Relaxed structures: In3GaO6

Biaxial strain was applied to In3GaO6 in the (0001) plane. Positive strain is tensile. The atoms and the rest of the lattice relaxed, so that the only stress is the imposed one.

In3GaO6 (R3), +1% biaxial strain in the (0001) plane, relaxed in PBE (VASP):
{"group": "R3", "cell": {"a": 5.509, "c": 14.318}, "sites": [["Ga", "3a", 0, 0, 0.8533], ["In", "3a", 0, 0, 0.1417], ["In", "3a", 0, 0, 0.3587], ["In", "3a", 0, 0, 0.6382], ["O", "9b", 0.0385, 0.3441, 0.9155], ["O", "9b", 0.0503, 0.6733, 0.4205]]}

In3GaO6 (R3), +2% biaxial strain in the (0001) plane, relaxed in PBE (VASP):
{"group": "R3", "cell": {"a": 5.564, "c": 14.193}, "sites": [["Ga", "3a", 0, 0, 0.1461], ["In", "3a", 0, 0, 0.3622], ["In", "3a", 0, 0, 0.6406], ["In", "3a", 0, 0, 0.8591], ["O", "9b", 0.0066, 0.7168, 0.2462], ["O", "9b", 0.011, 0.3716, 0.4178]]}

In3GaO6 (R3), +3% biaxial strain in the (0001) plane, relaxed in PBE (VASP):
{"group": "R3", "cell": {"a": 5.618, "c": 14.073}, "sites": [["Ga", "3a", 0, 0, 0.8545], ["In", "3a", 0, 0, 0.1401], ["In", "3a", 0, 0, 0.3601], ["In", "3a", 0, 0, 0.6374], ["O", "9b", 0.0379, 0.3445, 0.9156], ["O", "9b", 0.05, 0.6731, 0.4204]]}

In3GaO6 (R3), +3% biaxial strain in the (0001) plane, other dimensions held, relaxed in PBE (VASP):
{"group": "R3", "cell": {"a": 5.618, "c": 14.448}, "sites": [["Ga", "3a", 0, 0, 0.8537], ["In", "3a", 0, 0, 0.1422], ["In", "3a", 0, 0, 0.3592], ["In", "3a", 0, 0, 0.6392], ["O", "9b", 0.0375, 0.3446, 0.9151], ["O", "9b", 0.0494, 0.6726, 0.4202]]}
